Relaxed structures: BaSrZnTeO6

In BaSrZnTeO6, every Zn atom was replaced by Mg, Ca or Cd. Each began in the structure of BaSrZnTeO6, and the atoms and the lattice relaxed within its symmetry.

BaSrZnTeO6 (Cm), relaxed in PBEsol (our DFT code):
{"group": "Cm", "cell": {"a": 9.814, "b": 5.678, "c": 5.708, "beta": 125.46}, "sites": [["Ba", "2a", 0.2502, 0, 0.7505], ["O", "2a", 0.241, 0.5, 0.7895], ["O", "2a", 0.2584, 0, 0.228], ["O", "4b", 0.021, 0.2642, 0.2759], ["O", "4b", 0.4796, 0.2467, 0.7134], ["Sr", "2a", 0.2498, 0.5, 0.2532], ["Te", "2a", 0.5, 0, 0.4999], ["Zn", "2a", 0.4995, 0.5, 0.0003]]}

BaSrZnTeO6 (Cm), relaxed in BLYP (VASP):
{"group": "Cm", "cell": {"a": 10.077, "b": 5.851, "c": 5.891, "beta": 125.54}, "sites": [["Ba", "2a", 0.25, 0, 0.7505], ["O", "2a", 0.2391, 0.5, 0.7991], ["O", "2a", 0.2599, 0, 0.2192], ["O", "4b", 0.0273, 0.2675, 0.2842], ["O", "4b", 0.4733, 0.2454, 0.7025], ["Sr", "2a", 0.2501, 0.5, 0.2562], ["Te", "2a", 0.4999, 0, 0.4997], ["Zn", "2a", 0.4997, 0.5, 0.0019]]}

BaSrZnTeO6 (Cm), relaxed in HSE06 (VASP):
{"group": "Cm", "cell": {"a": 9.855, "b": 5.696, "c": 5.708, "beta": 125.36}, "sites": [["Ba", "2a", 0.2501, 0, 0.7503], ["O", "2a", 0.2377, 0.5, 0.7704], ["O", "2a", 0.2619, 0, 0.2414], ["O", "4b", 0.0137, 0.2655, 0.2731], ["O", "4b", 0.4865, 0.2413, 0.7201], ["Sr", "2a", 0.25, 0.5, 0.2514], ["Te", "2a", 0, 0.5, 0.4999], ["Zn", "2a", 0.4999, 0.5, 0.0002]]}

BaSrCaTeO6 (Cm), relaxed in r2SCAN (our DFT code):
{"group": "Cm", "cell": {"a": 10.159, "b": 5.874, "c": 5.924, "beta": 125.2}, "sites": [["Ba", "2a", 0.2491, 0, 0.7479], ["Ca", "2a", 0.4995, 0.5, 0.0001], ["O", "2a", 0.2273, 0.5, 0.7957], ["O", "2a", 0.2711, 0, 0.2205], ["O", "4b", 0.0325, 0.2741, 0.2993], ["O", "4b", 0.468, 0.2376, 0.6885], ["Sr", "2a", 0.2518, 0.5, 0.2607], ["Te", "2a", 0, 0.5, 0.4996]]}

BaSrCaTeO6 (Cm), relaxed in HSE06 (VASP):
{"group": "Cm", "cell": {"a": 10.149, "b": 5.871, "c": 5.919, "beta": 125.14}, "sites": [["Ba", "2a", 0.2487, 0, 0.7468], ["Ca", "2a", 0.4996, 0.5, 0.0002], ["O", "2a", 0.2256, 0.5, 0.7965], ["O", "2a", 0.2727, 0, 0.2183], ["O", "4b", 0.0344, 0.2749, 0.3029], ["O", "4b", 0.4662, 0.2362, 0.6854], ["Sr", "2a", 0.2521, 0.5, 0.262], ["Te", "2a", 0, 0.5, 0.4995]]}

BaSrCdTeO6 (Cm), relaxed in BLYP (VASP):
{"group": "Cm", "cell": {"a": 10.349, "b": 5.988, "c": 6.061, "beta": 124.91}, "sites": [["Ba", "2a", 0.2481, 0, 0.7446], ["Cd", "2a", 0.4987, 0.5, 0.0009], ["O", "2a", 0.2251, 0.5, 0.8136], ["O", "2a", 0.2727, 0, 0.2044], ["O", "4b", 0.0456, 0.2746, 0.312], ["O", "4b", 0.4563, 0.2408, 0.6732], ["Sr", "2a", 0.2517, 0.5, 0.2666], ["Te", "2a", 0.4998, 0, 0.4994]]}

BaSrCdTeO6 (Cm), relaxed in mBEEF (VASP):
{"group": "Cm", "cell": {"a": 10.161, "b": 5.88, "c": 5.944, "beta": 125.13}, "sites": [["Ba", "2a", 0.2488, 0, 0.7468], ["Cd", "2a", 0.499, 0.5, 0.0004], ["O", "2a", 0.2258, 0.5, 0.8041], ["O", "2a", 0.2724, 0, 0.2116], ["O", "4b", 0.0391, 0.2748, 0.3071], ["O", "4b", 0.4621, 0.2379, 0.6804], ["Sr", "2a", 0.2516, 0.5, 0.2626], ["Te", "2a", 0.5, 0, 0.4995]]}

BaSrCdTeO6 (Cm), relaxed in r2SCAN (our DFT code):
{"group": "Cm", "cell": {"a": 10.102, "b": 5.844, "c": 5.915, "beta": 125.25}, "sites": [["Ba", "2a", 0.2493, 0, 0.7482], ["Cd", "2a", 0.4988, 0.5, 0.9999], ["O", "2a", 0.228, 0.5, 0.8032], ["O", "2a", 0.2701, 0, 0.215], ["O", "4b", 0.0365, 0.2739, 0.3023], ["O", "4b", 0.4647, 0.2399, 0.6843], ["Sr", "2a", 0.2513, 0.5, 0.2609], ["Te", "2a", 0.5, 0, 0.4996]]}

BaSrCdTeO6 (Cm), relaxed in HSE06 (VASP):
{"group": "Cm", "cell": {"a": 10.098, "b": 5.842, "c": 5.911, "beta": 125.16}, "sites": [["Ba", "2a", 0.2488, 0, 0.7469], ["Cd", "2a", 0.4989, 0.5, 0.0001], ["O", "2a", 0.226, 0.5, 0.803], ["O", "2a", 0.2722, 0, 0.2134], ["O", "4b", 0.0383, 0.2748, 0.3061], ["O", "4b", 0.463, 0.2381, 0.6813], ["Sr", "2a", 0.2516, 0.5, 0.2623], ["Te", "2a", 0.5, 0, 0.4995]]}

BaSrCdTeO6 (Cm), held on the lattice of BaSrZnTeO6, relaxed in PBEsol (our DFT code):
{"group": "Cm", "cell": {"a": 9.814, "b": 5.678, "c": 5.708, "beta": 125.46}, "sites": [["Ba", "2a", 0.2501, 0, 0.7478], ["Cd", "2a", 0.4975, 0.5, 0.9993], ["O", "2a", 0.2316, 0.5, 0.8151], ["O", "2a", 0.266, 0, 0.207], ["O", "4b", 0.04, 0.272, 0.3005], ["O", "4b", 0.4625, 0.2446, 0.6852], ["Sr", "2a", 0.2496, 0.5, 0.2595], ["Te", "2a", 0, 0.5, 0.4999]]}

BaSrCdTeO6 (Cm), held on the lattice of BaSrZnTeO6, relaxed in r2SCAN (our DFT code):
{"group": "Cm", "cell": {"a": 9.856, "b": 5.696, "c": 5.707, "beta": 125.36}, "sites": [["Ba", "2a", 0.25, 0, 0.7484], ["Cd", "2a", 0.498, 0.5, 0.9994], ["O", "2a", 0.2307, 0.5, 0.8062], ["O", "2a", 0.2674, 0, 0.2152], ["O", "4b", 0.0353, 0.2729, 0.2968], ["O", "4b", 0.4667, 0.2422, 0.6896], ["Sr", "2a", 0.2498, 0.5, 0.2582], ["Te", "2a", 0.0001, 0.5, 0.4999]]}

BaSrCdTeO6 (Cm), held on the lattice of BaSrZnTeO6, relaxed in HSE06 (VASP):
{"group": "Cm", "cell": {"a": 9.855, "b": 5.695, "c": 5.708, "beta": 125.36}, "sites": [["Ba", "2a", 0.2499, 0, 0.7476], ["Cd", "2a", 0.4981, 0.5, 0.9995], ["O", "2a", 0.2291, 0.5, 0.8067], ["O", "2a", 0.269, 0, 0.2129], ["O", "4b", 0.0369, 0.2738, 0.3004], ["O", "4b", 0.465, 0.2405, 0.6868], ["Sr", "2a", 0.2499, 0.5, 0.259], ["Te", "2a", 0.0001, 0.5, 0.4999]]}
